Relaxed structures: GaAl2P2As

One point defect at a time was put into GaAl2P2As: P vacancy (next to 2 Al and 2 Ga); Cu interstitial. The perfect cell has 36 atoms. Its lattice was held, and the atoms relaxed.

A neutral P vacancy (next to 2 Al and 2 Ga) in GaAl2P2As (Cm), 36-atom cell, spin-polarized, relaxed in r2SCAN:
35
Lattice="-4.1298 -5.8739 -5.0084 -4.1298 5.8739 -5.0084 4.7196 0 -10.0166" pbc="T T T"
Al -3.424 0 -19.669
Ga -2.865 -1.898 -16.881
Ga -2.865 1.898 -16.881
Al 0.549 -1.95 -14.969
Al -5.91 0 -14.998
Al 0.549 1.95 -14.969
P -1.81 -1.937 -14.692
P -1.81 1.937 -14.692
Al -2.387 0 -13.437
P 1.783 -1.916 -12.943
P -4.713 0 -12.926
P 1.783 1.916 -12.943
Ga -5.272 -1.962 -11.678
Ga -5.272 1.962 -11.678
Ga 1.28 0 -11.643
As -1.164 -3.91 -11.307
As -1.165 0 -11.283
As -1.164 3.91 -11.307
Al -1.798 -1.951 -9.965
Al -1.798 1.951 -9.965
P -4.169 -1.968 -9.569
P -4.169 1.968 -9.569
P 2.419 0 -9.541
Al 1.727 -1.981 -8.421
Al -4.834 0 -8.402
Al 1.727 1.981 -8.421
P -0.596 -1.963 -7.925
P -0.596 1.963 -7.925
Ga -1.145 0 -6.699
As -3.597 0 -6.294
As -3.538 -3.969 -6.17
As -3.538 3.969 -6.17
P -0.002 0 -4.604
Al -0.612 -1.919 -3.34
Al -0.612 1.919 -3.34

A neutral P vacancy (next to 2 Al and 2 Ga) in GaAl2P2As (Cm), 36-atom cell, spin-polarized, relaxed in PBEsol:
35
Lattice="-4.1259 -5.8647 -5.0011 -4.1259 5.8647 -5.0011 4.7122 0 -9.9996" pbc="T T T"
Al -3.386 0 -19.552
Ga -2.86 -1.881 -16.875
Ga -2.86 1.881 -16.875
Al -5.905 0 -14.976
Al 0.545 -1.948 -14.949
Al 0.545 1.948 -14.949
P -1.817 -1.93 -14.689
P -1.817 1.93 -14.689
Al -2.388 0 -13.423
P 1.78 -1.914 -12.925
P -4.71 0 -12.901
P 1.78 1.914 -12.925
Ga -5.272 -1.96 -11.656
Ga -5.272 1.96 -11.656
Ga 1.292 0 -11.615
As -1.159 -3.902 -11.301
As -1.154 0 -11.271
As -1.159 3.902 -11.301
Al -1.802 -1.944 -9.948
Al -1.802 1.944 -9.948
P -4.17 -1.963 -9.55
P 2.435 0 -9.521
P -4.17 1.963 -9.55
Al 1.718 -1.979 -8.419
Al -4.881 0 -8.387
Al 1.718 1.979 -8.419
P -0.6 -1.962 -7.911
P -0.6 1.962 -7.911
Ga -1.148 0 -6.694
As -3.598 0 -6.297
As -3.536 -3.983 -6.142
As -3.536 3.983 -6.142
P -0.005 0 -4.603
Al -0.606 -1.912 -3.329
Al -0.606 1.912 -3.329

A neutral Cu interstitial in GaAl2P2As (Cm), 36-atom cell, relaxed in r2SCAN:
37
Lattice="-4.1298 -5.8739 -5.0084 -4.1298 5.8739 -5.0084 4.7196 0 -10.0166" pbc="T T T"
P -2.417 0.005 -17.916
Ga -2.955 1.958 -16.674
Al 0.481 -5.821 -14.914
Al 0.481 -2.011 -14.914
Al 0.492 1.958 -14.924
P -1.853 -1.956 -14.597
P -1.842 1.958 -14.589
Al -2.447 0.003 -13.393
P 1.713 -1.963 -12.908
P -4.767 -0.001 -12.938
P 1.716 1.958 -12.913
Ga -5.281 -1.919 -11.657
Ga 1.173 0 -11.679
Ga 1.173 3.916 -11.679
As -1.238 -3.916 -11.26
As -1.239 -0.01 -11.267
As -1.239 3.926 -11.267
Al -1.851 -1.96 -9.952
Al -1.841 1.958 -9.992
P -4.189 -1.962 -9.574
P 2.276 -0.002 -9.589
P -4.225 1.958 -9.623
Al 1.683 -1.961 -8.384
Al -4.832 -0.012 -8.394
Al 1.717 1.958 -8.386
P -0.637 -1.957 -7.929
P -0.627 1.958 -7.904
Cu -2.989 1.958 -7.614
Ga -1.224 -3.916 -6.739
Ga -1.152 -0.039 -6.649
As -3.617 -3.916 -6.263
As -3.611 -0.034 -6.226
As -3.611 3.95 -6.226
Al 2.278 0.002 -4.944
P -0.059 0.004 -4.566
Al -0.702 -1.946 -3.386
Al -0.693 1.958 -3.377

A neutral Cu interstitial in GaAl2P2As (Cm), 36-atom cell, relaxed in PBEsol:
37
Lattice="-4.1259 -5.8647 -5.0011 -4.1259 5.8647 -5.0011 4.7122 0 -9.9996" pbc="T T T"
P -2.415 0.005 -17.882
Ga -2.952 1.955 -16.647
Al 0.473 -5.802 -14.88
Al 0.473 -2.018 -14.88
Al 0.494 1.955 -14.909
P -1.86 -1.953 -14.578
P -1.84 1.955 -14.571
Al -2.446 0.005 -13.373
P 1.71 -1.96 -12.881
P -4.763 -0.002 -12.915
P 1.71 1.955 -12.893
Ga 1.172 0.002 -11.664
Ga 1.172 3.908 -11.664
Ga -5.279 -1.918 -11.64
As -1.235 -3.91 -11.245
As -1.235 -0.011 -11.25
As -1.235 3.921 -11.25
Al -1.843 1.955 -9.972
Al -1.852 -1.959 -9.934
P -4.187 -1.959 -9.562
P 2.266 -0.002 -9.577
P -4.223 1.955 -9.614
Al 1.68 -1.96 -8.372
Al -4.825 -0.01 -8.383
Al 1.708 1.955 -8.375
P -0.637 -1.953 -7.914
P -0.634 1.955 -7.886
Cu -3 1.955 -7.589
Ga -1.219 -3.91 -6.731
Ga -1.153 -0.037 -6.639
As -3.607 -3.91 -6.259
As -3.604 -0.045 -6.216
As -3.604 3.954 -6.216
Al 2.274 0.004 -4.933
P -0.062 0.004 -4.561
Al -0.699 -1.945 -3.382
Al -0.696 1.955 -3.377
